Relaxed structures from a DFT study of Cl on Te's site in ZnTe (F-43m)

They can include metastable forms and reference structures, such as a clean host or a free molecule. Learned potentials proposed many of the starting structures, and made any amorphous part.

A periodic cell (ClTe26Zn27, charge +1), relaxed in r2SCAN+rVV10:
54
Lattice="9.1221 0 -9.1221 0 9.1221 -9.1221 9.1221 9.1221 0" pbc="T T T"
Cl 10.793 10.449 -16.897
Te 13.676 13.649 -16.727
Te 16.757 16.731 -16.732
Te 10.639 7.601 -13.715
Te 7.581 10.601 -13.667
Te 13.679 10.636 -13.711
Te 10.697 13.7 -13.655
Te 16.735 13.671 -13.697
Te 13.705 16.705 -13.705
Zn 9.158 9.119 -12.153
Zn 15.22 15.199 -12.178
Zn 12.179 12.128 -12.143
Te 7.619 7.583 -10.663
Te 4.57 10.59 -10.658
Te 13.703 13.666 -10.662
Te 10.683 16.706 -10.653
Te 10.638 4.526 -10.642
Te 13.683 7.592 -10.648
Te 10.647 10.632 -10.636
Te 16.753 10.63 -10.635
Te 7.605 13.669 -10.647
Zn 3.099 12.153 -9.188
Zn 9.165 18.215 -9.155
Zn 9.155 6.097 -9.137
Zn 6.125 9.114 -9.132
Zn 12.167 9.117 -9.127
Zn 15.187 12.125 -9.139
Zn 9.123 12.162 -9.124
Zn 12.169 15.161 -9.135
Te 7.574 4.573 -7.656
Te 4.569 7.582 -7.651
Te 10.646 7.6 -7.609
Te 7.612 10.629 -7.611
Te 13.674 10.634 -7.61
Te 10.65 13.663 -7.612
Zn 3.043 3.042 -6.082
Zn 6.069 6.094 -6.083
Zn 12.178 6.1 -6.115
Zn 3.099 9.062 -6.091
Zn 9.127 9.125 -6.087
Zn 15.194 9.118 -6.122
Zn 6.102 12.158 -6.091
Zn 9.131 15.186 -6.099
Zn 8.845 3.334 -5.801
Te 4.564 4.549 -4.568
Te 7.609 7.591 -4.575
Te 10.649 10.63 -4.575
Zn 12.17 9.109 -3.086
Zn 9.126 12.152 -3.062
Zn 6.068 3.042 -3.029
Zn 3.052 6.078 -3.048
Zn 9.117 6.097 -3.028
Zn 6.09 9.103 -3.047
Zn 6.089 6.082 -0.013

A periodic cell (ClTe26Zn27, charge -1), relaxed in r2SCAN+rVV10:
54
Lattice="9.1221 0 -9.1221 0 9.1221 -9.1221 9.1221 9.1221 0" pbc="T T T"
Cl 10.724 9.837 -16.802
Te 13.693 13.696 -16.735
Te 16.696 16.661 -16.697
Zn 6.187 9.209 -15.136
Zn 12.255 15.244 -15.146
Te 7.774 10.816 -13.853
Te 13.628 10.584 -13.752
Te 10.604 7.543 -13.659
Te 16.706 13.622 -13.677
Te 13.745 16.797 -13.661
Te 10.677 13.738 -13.646
Zn 9.058 9.213 -12.26
Zn 6.096 6.088 -12.174
Zn 15.205 9.14 -12.166
Zn 6.098 12.002 -12.18
Zn 12.157 12.142 -12.191
Zn 3.148 9.208 -12.099
Te 10.626 4.595 -10.664
Te 13.689 7.594 -10.652
Te 7.569 7.685 -10.703
Te 10.644 10.615 -10.66
Te 7.586 13.638 -10.673
Te 13.72 13.624 -10.676
Te 10.706 16.659 -10.709
Te 16.79 10.586 -10.591
Te 4.43 10.812 -10.513
Zn 9.058 6.143 -9.204
Zn 6.01 9.213 -9.218
Zn 9.127 18.003 -9.159
Zn 6.12 3.022 -9.109
Zn 12.161 9.11 -9.11
Zn 9.117 12.15 -9.14
Zn 12.19 15.145 -9.149
Zn 6.092 15.174 -9.15
Zn 11.421 3.427 -8.408
Te 4.617 7.541 -7.663
Te 7.563 4.628 -7.63
Te 10.65 7.558 -7.605
Te 7.595 10.616 -7.617
Te 13.707 10.617 -7.6
Te 10.654 13.644 -7.614
Zn 9.761 3.502 -6.724
Zn 3.063 3.031 -6.076
Zn 6.065 6.073 -6.055
Zn 3.067 8.888 -6.087
Zn 9.146 9.118 -6.098
Zn 6.054 12.147 -6.111
Zn 9.117 15.142 -6.08
Te 7.601 7.604 -4.564
Te 10.662 10.619 -4.554
Te 4.586 4.52 -4.541
Zn 3.059 6.059 -3.053
Zn 0.023 3.027 -3.022
Zn 9.097 6.068 -3.033

A periodic cell (ClTe26Zn27, atomic moments summing to 0.5 μB), relaxed in r2SCAN+rVV10:
54
Lattice="9.1221 0 -9.1221 0 9.1221 -9.1221 9.1221 9.1221 0" pbc="T T T"
Cl 10.643 10.506 -16.755
Te 13.668 13.663 -16.734
Te 16.739 16.722 -16.722
Zn 6.092 9.129 -15.203
Zn 9.142 12.135 -15.229
Te 10.636 7.604 -13.701
Te 7.624 10.638 -13.703
Te 13.673 10.637 -13.709
Te 10.649 13.668 -13.709
Te 16.732 13.666 -13.691
Te 13.694 16.714 -13.694
Zn 6.094 6.081 -12.172
Zn 3.06 9.125 -12.174
Zn 9.124 9.129 -12.167
Zn 6.086 12.147 -12.174
Zn 12.163 12.167 -12.177
Te 7.612 7.593 -10.652
Te 13.685 7.592 -10.651
Te 10.65 10.636 -10.653
Te 7.604 13.673 -10.657
Te 13.698 13.665 -10.658
Te 10.651 4.542 -10.629
Te 4.558 10.634 -10.637
Te 16.747 10.633 -10.636
Te 10.663 16.719 -10.646
Zn 6.099 3.044 -9.121
Zn 9.132 6.085 -9.128
Zn 0.024 9.101 -9.121
Zn 6.098 9.127 -9.137
Zn 12.172 9.127 -9.129
Zn 3.027 12.119 -9.112
Zn 9.127 12.165 -9.135
Zn 6.09 15.2 -9.131
Zn 12.177 15.187 -9.135
Te 7.628 4.546 -7.61
Te 4.56 7.603 -7.627
Te 10.651 7.599 -7.611
Te 7.611 10.635 -7.61
Te 13.695 10.635 -7.611
Te 10.653 13.669 -7.612
Zn 3.056 3.04 -6.086
Zn 6.081 6.078 -6.096
Zn 12.171 6.085 -6.089
Zn 3.037 9.1 -6.106
Zn 9.132 9.124 -6.088
Zn 6.085 12.167 -6.097
Zn 9.132 15.19 -6.09
Te 4.57 4.554 -4.567
Te 7.606 7.592 -4.576
Te 10.653 10.634 -4.569
Zn 3.041 6.077 -3.053
Zn 0.019 3.042 -3.043
Zn 9.127 6.08 -3.049
Zn 6.088 9.113 -3.049

A periodic cell (ClTe26Zn27, charge +1), relaxed in r2SCAN+rVV10:
54
Lattice="9.1221 0 -9.1221 0 9.1221 -9.1221 9.1221 9.1221 0" pbc="T T T"
Cl 10.647 10.578 -16.755
Te 13.684 13.675 -16.703
Te 16.739 16.73 -16.709
Te 10.623 7.607 -13.695
Te 7.601 10.621 -13.684
Te 13.68 10.661 -13.693
Te 10.673 13.685 -13.675
Te 16.725 13.688 -13.682
Te 13.688 16.724 -13.683
Zn 6.085 6.092 -12.163
Zn 9.132 9.131 -12.144
Zn 12.168 12.159 -12.139
Te 10.622 4.553 -10.644
Te 7.601 7.601 -10.646
Te 13.679 7.601 -10.64
Te 4.558 10.617 -10.643
Te 10.645 10.639 -10.636
Te 16.735 10.653 -10.636
Te 7.605 13.677 -10.638
Te 13.688 13.687 -10.646
Te 10.661 16.727 -10.632
Zn 9.13 6.108 -9.124
Zn 6.104 9.132 -9.116
Zn 12.161 9.128 -9.118
Zn 9.125 12.163 -9.119
Zn 15.183 12.157 -9.126
Zn 12.157 15.185 -9.117
Te 7.597 4.56 -7.633
Te 4.552 7.604 -7.626
Te 10.642 7.605 -7.602
Te 7.608 10.64 -7.601
Te 13.675 10.64 -7.605
Te 10.645 13.669 -7.603
Zn 3.043 3.045 -6.08
Zn 6.078 6.092 -6.073
Zn 12.166 6.11 -6.086
Zn 9.129 9.132 -6.084
Zn 15.187 9.131 -6.094
Zn 6.106 12.167 -6.082
Zn 9.131 15.188 -6.089
Zn 9.024 3.15 -5.981
Zn 3.087 9.08 -6.043
Te 4.559 4.558 -4.563
Te 7.606 7.603 -4.568
Te 10.643 10.642 -4.569
Zn 12.156 9.128 -3.061
Zn 9.124 12.163 -3.061
Zn 6.08 3.057 -3.037
Zn 3.051 6.091 -3.043
Zn 9.11 6.095 -3.033
Zn 6.085 9.112 -3.039
Zn 3.108 3.104 -0.068
Zn 6.087 6.092 -0.01
Zn 9.104 9.099 -0.027

A periodic cell (ClTe26Zn27, charge +1), relaxed in r2SCAN+rVV10:
54
Lattice="9.1221 0 -9.1221 0 9.1221 -9.1221 9.1221 9.1221 0" pbc="T T T"
Cl 10.55 10.719 -16.888
Te 13.656 13.667 -16.729
Te 16.745 16.756 -16.734
Te 10.613 7.587 -13.669
Te 7.601 10.638 -13.702
Te 13.712 10.692 -13.663
Te 10.66 13.687 -13.695
Te 16.718 13.71 -13.703
Te 13.68 16.736 -13.7
Zn 6.077 6.11 -12.178
Zn 9.125 9.161 -12.15
Zn 12.146 12.177 -12.139
Te 7.593 7.624 -10.661
Te 16.729 10.686 -10.651
Te 13.675 13.708 -10.658
Te 10.616 4.564 -10.648
Te 13.682 7.612 -10.641
Te 4.53 10.639 -10.631
Te 10.645 10.647 -10.634
Te 7.603 13.684 -10.643
Te 10.648 16.748 -10.637
Zn 18.232 9.161 -9.159
Zn 12.128 3.048 -9.137
Zn 9.122 6.126 -9.143
Zn 12.164 9.133 -9.118
Zn 6.1 9.162 -9.133
Zn 9.119 12.173 -9.124
Zn 15.167 12.173 -9.138
Zn 12.136 15.198 -9.128
Te 7.587 4.573 -7.654
Te 4.578 7.589 -7.643
Te 10.637 7.611 -7.611
Te 7.608 10.646 -7.602
Te 13.676 10.653 -7.609
Te 10.643 13.674 -7.607
Zn 3.046 3.052 -6.08
Zn 6.093 6.085 -6.073
Zn 12.164 6.109 -6.099
Zn 9.129 9.136 -6.085
Zn 15.191 9.137 -6.102
Zn 6.104 12.191 -6.108
Zn 9.125 15.205 -6.117
Zn 9.032 3.155 -6.031
Zn 3.264 8.923 -5.869
Te 4.565 4.562 -4.566
Te 7.606 7.61 -4.57
Te 10.639 10.654 -4.572
Zn 12.157 9.138 -3.065
Zn 9.12 12.191 -3.079
Zn 6.074 3.057 -3.031
Zn 3.06 6.079 -3.026
Zn 9.11 6.098 -3.039
Zn 6.103 9.119 -3.026
Zn 6.082 6.093 -0.011

A periodic cell (ClTe26Zn27, charge -1), relaxed in r2SCAN+rVV10:
54
Lattice="9.1221 0 -9.1221 0 9.1221 -9.1221 9.1221 9.1221 0" pbc="T T T"
Cl 10.81 10.54 -17.528
Te 13.647 13.678 -16.787
Te 16.783 16.824 -16.748
Zn 9.153 6.142 -15.213
Zn 15.168 12.165 -15.238
Zn 9.428 11.877 -14.934
Zn 11.084 10.178 -14.787
Te 13.612 10.628 -13.794
Te 16.713 13.705 -13.757
Te 10.626 7.701 -13.72
Te 13.73 16.71 -13.705
Te 10.698 13.78 -13.592
Te 7.536 10.649 -13.549
Zn 6.116 6.081 -12.15
Zn 3.075 9.119 -12.184
Zn 12.274 12.213 -12.166
Zn 9.078 9.069 -12.098
Te 10.641 4.612 -10.75
Te 13.688 7.641 -10.671
Te 10.654 10.677 -10.682
Te 16.704 10.659 -10.739
Te 7.621 7.529 -10.558
Te 4.631 10.578 -10.649
Te 7.606 13.726 -10.625
Te 13.771 13.675 -10.584
Te 10.742 16.671 -10.642
Zn 6.209 3.072 -9.062
Zn 9.155 5.996 -9.051
Zn 15.218 6.154 -9.114
Zn 12.169 9.178 -9.146
Zn 9.155 12.198 -9.127
Zn 3.207 6.133 -9.033
Zn 6.074 9.018 -9.025
Te 10.664 7.617 -7.621
Te 7.614 10.654 -7.627
Te 13.713 10.666 -7.608
Te 10.675 13.72 -7.608
Te 7.857 4.345 -7.456
Te 4.576 7.638 -7.443
Zn 6.189 6.012 -6.205
Zn 6.113 0.062 -6.054
Zn 3.072 3.082 -6.085
Zn 12.173 6.101 -6.087
Zn 9.127 9.142 -6.093
Te 4.597 4.6 -4.581
Te 7.611 7.59 -4.595
Te 10.676 10.641 -4.584
Zn 6.038 9.145 -3.151
Zn 3.051 6.179 -3.13
Zn 9.121 12.187 -3.118
Zn 6.042 3.09 -2.993
Zn 9.135 6.15 -3.019
Zn 3.105 3.093 -0.24
Zn 9.138 9.109 -0.213

A periodic cell (ClTe26Zn27, charge -1), relaxed in r2SCAN+rVV10:
54
Lattice="9.1221 0 -9.1221 0 9.1221 -9.1221 9.1221 9.1221 0" pbc="T T T"
Cl 11.466 10.588 -16.816
Te 13.784 13.73 -16.72
Te 16.748 16.79 -16.699
Zn 9.138 6.132 -15.216
Zn 15.135 18.172 -15.143
Te 10.475 13.431 -13.951
Te 10.655 7.7 -13.73
Te 16.79 13.697 -13.662
Te 13.578 16.635 -13.696
Te 7.456 10.624 -13.596
Te 13.774 10.656 -13.643
Zn 12.078 12.186 -12.285
Zn 9.238 15.115 -12.275
Zn 12.125 6.133 -12.158
Zn 9.079 9.163 -12.168
Zn 15.175 15.187 -12.19
Zn 9.154 3.036 -12.123
Zn 12.05 18.128 -12.144
Te 7.597 7.569 -10.675
Te 4.537 10.564 -10.697
Te 10.636 10.648 -10.66
Te 7.608 13.696 -10.676
Te 13.588 13.677 -10.728
Te 10.674 4.54 -10.578
Te 13.688 7.62 -10.642
Te 16.785 10.649 -10.589
Te 10.459 16.752 -10.649
Zn 12.043 15.254 -9.271
Zn 3.27 12.211 -9.17
Zn 15.172 12.227 -9.229
Zn 9.102 6.096 -9.104
Zn 6.081 9.108 -9.145
Zn 12.177 9.166 -9.113
Zn 9.113 12.185 -9.137
Zn 8.635 1.015 -8.096
Te 4.53 7.55 -7.691
Te 7.482 4.649 -7.646
Te 10.647 7.606 -7.61
Te 7.598 10.628 -7.626
Te 13.709 10.661 -7.603
Te 10.635 13.696 -7.62
Zn 8.835 2.687 -6.431
Zn 3.04 3.06 -6.097
Zn 12.074 5.974 -6.101
Zn 6.029 6.142 -6.09
Zn 3.247 9.115 -6.077
Zn 9.114 9.127 -6.077
Zn 6.148 12.186 -6.066
Te 4.525 4.592 -4.551
Te 7.609 7.575 -4.568
Te 10.644 10.64 -4.572
Zn 6.015 3.067 -2.991
Zn 6.17 9.127 -2.986
Zn 6.163 6.162 -0.016

A periodic cell (ClTe26Zn27, charge +1), relaxed in r2SCAN+rVV10:
54
Lattice="9.1221 0 -9.1221 0 9.1221 -9.1221 9.1221 9.1221 0" pbc="T T T"
Te 13.723 13.722 -16.687
Te 16.731 16.731 -16.689
Cl 10.626 10.6 -16.571
Zn 12.134 9.179 -15.209
Zn 9.139 12.179 -15.179
Te 10.634 7.637 -13.703
Te 7.629 10.64 -13.701
Te 13.679 10.677 -13.705
Te 10.678 13.688 -13.7
Te 16.734 13.706 -13.686
Te 13.693 16.749 -13.682
Zn 6.094 6.113 -12.164
Zn 12.186 12.192 -12.152
Zn 9.135 9.145 -12.147
Te 10.622 4.602 -10.683
Te 4.593 10.639 -10.674
Te 10.659 10.662 -10.655
Te 16.728 10.686 -10.658
Te 7.62 13.701 -10.654
Te 7.606 7.619 -10.642
Te 13.695 7.622 -10.65
Te 13.7 13.712 -10.643
Te 10.674 16.739 -10.649
Zn 6.082 3.076 -9.117
Zn 3.059 6.097 -9.111
Zn 9.129 6.123 -9.116
Zn 6.108 9.149 -9.109
Zn 12.175 9.153 -9.137
Zn 9.142 12.187 -9.138
Te 7.639 4.557 -7.612
Te 10.657 7.626 -7.618
Te 4.543 7.655 -7.61
Te 7.626 10.662 -7.614
Te 13.691 10.662 -7.617
Te 10.656 13.693 -7.614
Zn 6.067 0.041 -6.086
Zn 3.062 3.07 -6.096
Zn 0.034 6.078 -6.082
Zn 6.093 6.116 -6.092
Zn 12.163 6.138 -6.082
Zn 9.136 9.143 -6.098
Zn 6.125 12.167 -6.08
Te 4.577 4.582 -4.579
Te 7.619 7.622 -4.579
Te 10.655 10.662 -4.592
Zn 3.034 0.039 -3.072
Zn 6.115 3.079 -3.072
Zn 3.069 6.131 -3.074
Zn 9.128 6.101 -3.062
Zn 6.084 9.133 -3.063
Zn 9.143 12.172 -3.082
Zn 3.269 3.29 -0.218
Zn 8.995 9.016 -0.116
Zn 6.106 6.116 -0.019

A periodic cell (ClTe63Zn64, charge +1), relaxed in r2SCAN+rVV10:
128
Lattice="-12.1628 0 12.1628 0 12.1628 12.1628 -12.1628 12.1628 0" pbc="T T T"
Zn -6.091 3.046 3.046
Zn -9.121 6.079 3.045
Zn -3.065 6.104 3.052
Zn -6.087 9.126 3.052
Zn -0.262 3.303 3.301
Te -10.654 10.665 4.531
Te -4.566 4.563 4.566
Te -7.605 7.604 4.563
Te -13.704 13.647 4.581
Zn -9.121 3.045 6.079
Zn -3.066 3.051 6.105
Zn -12.157 6.082 6.079
Zn -6.088 6.091 6.09
Zn -0.014 6.104 6.105
Zn -15.2 9.122 6.079
Zn -9.118 9.132 6.074
Zn -3.049 9.126 6.091
Zn -12.143 12.162 6.109
Zn -6.091 12.158 6.075
Zn -9.117 15.182 6.111
Te -7.605 4.56 7.607
Te -10.639 7.6 7.601
Te -4.564 7.602 7.605
Te -13.679 10.64 7.6
Te -7.601 10.64 7.602
Te -16.732 13.68 7.611
Te -10.641 13.68 7.617
Te -13.687 16.725 7.608
Zn -6.087 3.051 9.126
Zn -15.2 6.081 9.119
Zn -9.119 6.075 9.13
Zn -3.05 6.091 9.127
Zn -12.157 9.124 9.121
Zn -6.078 9.121 9.122
Zn -0.013 9.127 9.127
Zn -15.197 12.165 9.123
Zn -9.115 12.156 9.131
Zn -3.031 12.159 9.135
Zn -12.169 15.209 9.133
Zn -6.083 15.197 9.121
Zn -9.127 18.236 9.121
Te -13.679 7.599 10.641
Te -7.602 7.597 10.643
Te -16.717 10.636 10.638
Te -10.643 10.641 10.644
Te -4.559 10.642 10.645
Te -19.765 13.647 10.638
Te -13.684 13.681 10.646
Te -7.603 13.683 10.643
Te -16.729 16.723 10.646
Te -10.643 16.722 10.645
Te -13.685 19.767 10.647
Te -10.656 4.528 10.666
Zn -9.081 3.03 12.113
Zn -24.274 12.147 12.149
Zn -3.071 15.177 12.149
Zn -12.145 6.11 12.16
Zn -6.093 6.075 12.161
Zn -15.197 9.123 12.165
Zn -9.116 9.13 12.156
Zn -3.031 9.138 12.162
Zn -18.214 12.159 12.162
Zn -12.161 12.167 12.165
Zn -6.094 12.155 12.155
Zn -15.201 15.209 12.162
Zn -9.125 15.202 12.164
Zn -12.171 18.24 12.16
Zn -6.08 18.235 12.168
Zn -9.12 21.246 12.155
Te -13.708 4.576 13.646
Cl -22.686 13.536 13.55
Te -16.731 7.608 13.683
Te -10.641 7.613 13.682
Te -19.765 10.634 13.653
Te -13.683 10.643 13.683
Te -7.603 10.641 13.685
Te -16.717 13.682 13.685
Te -10.643 13.683 13.685
Te -4.575 13.68 13.681
Te -19.794 16.686 13.695
Te -13.684 16.722 13.685
Te -7.604 16.721 13.684
Te -16.722 19.763 13.68
Te -10.645 19.755 13.685
Te -13.642 22.836 13.691
Zn -9.118 6.11 15.185
Zn -12.168 9.133 15.207
Zn -6.082 9.123 15.196
Zn -21.252 12.122 15.185
Zn -15.2 12.162 15.208
Zn -9.124 12.164 15.201
Zn -3.067 12.156 15.179
Zn -18.224 15.202 15.204
Zn -12.164 15.204 15.203
Zn -15.203 18.243 15.198
Zn -12.165 21.265 15.203
Te -13.687 7.605 16.727
Te -16.727 10.642 16.725
Te -10.643 10.643 16.724
Te -19.792 13.689 16.691
Te -13.684 13.684 16.723
Te -7.604 13.682 16.724
Te -22.77 16.741 16.747
Te -16.721 16.721 16.723
Te -10.643 16.722 16.724
Te -19.762 19.761 16.72
Te -13.683 19.759 16.724
Te -16.721 22.801 16.72
Zn -9.127 9.121 18.235
Zn -12.169 12.162 18.238
Zn -6.081 12.167 18.233
Zn -15.203 15.2 18.242
Zn -18.24 18.244 18.241
Te -13.684 10.644 19.768
Te -16.722 13.678 19.765
Te -10.645 13.683 19.758
Te -19.762 16.719 19.762
Te -13.683 16.723 19.76
Te -22.806 19.771 19.773
Te -16.718 19.76 19.761
Te -19.756 22.795 19.753
Zn -9.122 12.152 21.247
Zn -12.167 15.202 21.263
Zn -18.24 21.282 21.281
Te -13.643 13.685 22.837
Te -16.722 16.719 22.801
Te -19.755 19.749 22.797
Te -22.776 22.799 22.805

A periodic cell (ClTe63Zn64, charge -1), relaxed in r2SCAN+rVV10:
128
Lattice="-12.1628 0 12.1628 0 12.1628 12.1628 -12.1628 12.1628 0" pbc="T T T"
Zn -6.072 3.044 3.041
Zn -9.118 6.095 3.044
Zn -12.134 9.159 3.046
Zn -15.193 12.195 3.066
Zn -11.834 14.863 3.32
Zn -10.161 13.179 3.416
Te -7.596 7.625 4.539
Te -10.649 10.712 4.529
Te -4.557 4.566 4.561
Te -13.781 13.667 4.692
Zn -9.132 9.176 6.025
Zn -9.114 3.041 6.082
Zn -3.1 3.062 6.147
Zn -12.159 6.098 6.06
Zn -6.089 6.106 6.055
Zn -0.011 6.14 6.133
Zn -15.196 9.111 6.094
Zn -12.223 12.092 6.115
Zn -18.226 12.154 6.074
Te -7.589 4.565 7.592
Te -10.636 7.626 7.569
Te -4.563 7.604 7.601
Te -7.604 10.644 7.599
Te -16.735 13.657 7.638
Te -10.649 13.69 7.566
Te -13.697 16.745 7.632
Te -13.705 10.587 7.677
Zn -15.185 6.061 9.141
Zn -9.118 6.112 9.079
Zn -18.221 9.101 9.135
Zn -6.084 9.128 9.118
Zn -9.137 12.183 9.097
Zn -18.231 15.205 9.121
Zn -12.153 15.198 9.109
Zn -12.158 21.274 9.119
Zn -3.05 6.104 9.15
Zn -12.157 9.071 9.164
Zn -15.221 12.136 9.169
Te -10.655 4.581 10.577
Te -7.604 7.599 10.642
Te -10.639 10.643 10.64
Te -4.557 10.646 10.643
Te -19.673 13.614 10.602
Te -13.681 13.68 10.647
Te -7.6 13.68 10.64
Te -10.641 16.722 10.647
Te -13.646 7.527 10.694
Te -16.715 10.597 10.686
Te -16.733 16.728 10.662
Te -13.682 19.78 10.668
Zn -9.047 3.052 11.934
Zn -15.106 3.049 12.242
Zn -12.16 5.98 12.243
Zn -18.194 6.062 12.178
Zn -15.187 9.068 12.179
Zn -9.125 9.124 12.162
Zn -21.153 9.156 12.249
Zn -12.166 12.156 12.166
Zn -6.077 12.172 12.163
Zn -15.209 15.195 12.174
Zn -9.114 15.208 12.164
Zn -18.282 18.224 12.184
Zn -12.146 18.257 12.178
Zn -15.174 21.339 12.192
Zn -18.273 12.044 12.253
Cl -22.61 13.503 12.819
Te -16.661 7.535 13.719
Te -10.64 7.594 13.682
Te -13.684 10.634 13.686
Te -7.596 10.638 13.685
Te -16.734 13.67 13.68
Te -10.638 13.678 13.683
Te -4.553 13.683 13.683
Te -19.837 16.665 13.668
Te -13.682 16.724 13.685
Te -7.596 16.723 13.686
Te -16.722 19.768 13.672
Te -10.624 19.78 13.682
Te -13.618 22.892 13.677
Te -13.458 4.336 13.836
Te -19.863 10.747 13.817
Zn -18.272 9.148 15.097
Zn -15.078 5.96 15.175
Zn -12.162 9.115 15.2
Zn -15.217 12.161 15.204
Zn -9.116 12.162 15.202
Zn -18.286 15.169 15.204
Zn -12.163 15.203 15.204
Zn -21.306 18.236 15.219
Zn -15.21 18.246 15.203
Zn -18.238 21.28 15.208
Te -13.688 7.599 16.72
Te -16.748 10.634 16.699
Te -10.634 10.633 16.719
Te -19.839 13.672 16.674
Te -13.678 13.674 16.72
Te -7.592 13.679 16.724
Te -16.741 16.71 16.698
Te -10.637 16.718 16.722
Te -19.747 19.744 16.716
Te -13.681 19.778 16.702
Te -16.707 22.789 16.718
Te -22.787 16.815 16.836
Zn -15.226 9.13 18.216
Zn -18.298 12.172 18.181
Zn -12.158 12.152 18.237
Zn -15.217 15.2 18.221
Zn -21.271 21.272 18.233
Zn -21.212 15.253 18.256
Zn -18.23 18.229 18.252
Te -13.684 10.625 19.75
Te -16.746 13.671 19.726
Te -13.688 16.726 19.729
Te -10.624 13.662 19.759
Te -19.717 16.736 19.826
Te -16.703 19.737 19.776
Te -22.775 19.773 19.795
Te -19.733 22.774 19.75
Zn -15.23 12.155 21.238
Zn -12.167 15.201 21.233
Zn -18.195 15.194 21.315
Zn -21.256 18.256 21.322
Zn -21.257 24.301 21.273
Te -13.709 13.691 22.745
Te -19.72 19.75 22.842
Te -22.734 22.714 22.766
Te -16.658 16.684 22.851
Zn -12.158 12.103 24.106

A periodic cell (ClTe63Zn64, atomic moments summing to 0.5 μB), relaxed in r2SCAN+rVV10:
128
Lattice="-12.1628 0 12.1628 0 12.1628 12.1628 -12.1628 12.1628 0" pbc="T T T"
Zn -3.043 3.045 0.006
Zn -12.145 12.146 0.015
Zn -3.049 0.005 3.046
Zn -6.08 3.045 3.045
Zn -9.122 6.081 3.041
Zn -6.091 9.13 3.039
Zn -9.128 12.138 3.032
Te -10.659 10.652 4.549
Te -13.674 13.677 4.547
Te -4.558 4.559 4.563
Te -7.606 7.6 4.558
Zn -6.078 0.004 6.084
Zn -9.118 3.044 6.083
Zn -12.161 6.083 6.084
Zn -6.083 6.085 6.082
Zn -15.204 9.126 6.082
Zn -9.124 9.129 6.073
Zn -3.041 9.125 6.083
Zn -12.171 12.174 6.089
Zn -15.2 15.196 6.079
Zn -9.129 15.211 6.085
Te -7.601 4.558 7.606
Te -10.646 7.606 7.602
Te -4.56 7.6 7.603
Te -13.683 10.643 7.6
Te -7.604 10.645 7.601
Te -16.725 13.679 7.603
Te -10.643 13.682 7.605
Te -13.683 16.723 7.597
Zn -9.117 0.004 9.113
Zn -12.158 3.045 9.119
Zn -15.203 6.087 9.123
Zn -9.129 6.075 9.128
Zn -3.04 6.083 9.125
Zn -18.243 9.126 9.121
Zn -12.166 9.126 9.122
Zn -6.081 9.124 9.123
Zn -15.206 12.166 9.119
Zn -9.123 12.166 9.126
Zn -18.248 15.196 9.128
Zn -12.166 15.209 9.122
Zn -6.085 15.206 9.124
Zn -9.124 18.245 9.119
Zn -12.16 21.291 9.128
Te -13.681 7.6 10.644
Te -7.603 7.597 10.646
Te -16.725 10.642 10.643
Te -10.645 10.642 10.644
Te -4.56 10.644 10.646
Te -13.685 13.681 10.641
Te -7.603 13.682 10.646
Te -16.729 16.723 10.645
Te -10.643 16.723 10.643
Te -13.681 19.766 10.645
Te -10.648 4.538 10.666
Te -19.779 13.674 10.652
Zn -18.241 6.083 12.164
Zn -12.161 6.091 12.166
Zn -15.203 9.126 12.16
Zn -9.12 9.128 12.163
Zn -18.235 12.173 12.156
Zn -12.163 12.169 12.163
Zn -6.082 12.167 12.165
Zn -21.3 15.166 12.182
Zn -15.204 15.209 12.16
Zn -9.124 15.207 12.163
Zn -18.252 18.238 12.176
Zn -12.165 18.246 12.161
Zn -15.198 21.291 12.167
Zn -9.124 21.274 12.158
Te -13.665 4.543 13.68
Te -16.726 7.607 13.68
Te -10.641 7.607 13.685
Te -13.682 10.642 13.681
Te -7.601 10.643 13.686
Te -19.776 10.651 13.666
Cl -22.799 13.547 13.667
Te -16.721 13.682 13.683
Te -10.641 13.682 13.684
Te -4.562 13.682 13.685
Te -19.789 16.702 13.691
Te -13.683 16.723 13.683
Te -7.601 16.721 13.683
Te -16.724 19.768 13.687
Te -10.643 19.762 13.683
Te -13.672 22.816 13.694
Zn -15.201 6.078 15.198
Zn -9.123 6.09 15.204
Zn -12.163 9.128 15.206
Zn -6.082 9.125 15.206
Zn -15.201 12.166 15.203
Zn -9.121 12.165 15.205
Zn -24.307 15.173 15.188
Zn -18.241 15.211 15.198
Zn -12.163 15.206 15.202
Zn -15.206 18.245 15.201
Zn -12.166 21.275 15.202
Te -13.681 7.598 16.724
Te -16.725 10.645 16.722
Te -10.64 10.643 16.726
Te -19.794 13.691 16.694
Te -13.68 13.682 16.723
Te -7.601 13.68 16.725
Te -22.8 16.706 16.705
Te -16.725 16.724 16.726
Te -10.643 16.721 16.725
Te -19.765 19.764 16.723
Te -13.685 19.761 16.726
Te -16.724 22.804 16.726
Zn -9.119 9.125 18.244
Zn -18.257 12.172 18.232
Zn -12.161 12.167 18.244
Zn -15.202 15.206 18.241
Zn -24.316 18.241 18.241
Zn -18.245 18.25 18.243
Te -13.68 10.645 19.767
Te -16.724 13.685 19.764
Te -10.641 13.682 19.764
Te -19.762 16.724 19.763
Te -13.685 16.723 19.766
Te -22.8 19.77 19.766
Te -16.724 19.764 19.764
Te -19.763 22.804 19.764
Zn -15.193 12.169 21.296
Te -13.655 13.687 22.833
Te -16.722 16.722 22.803
Te -19.763 19.761 22.804
Te -22.795 22.815 22.814
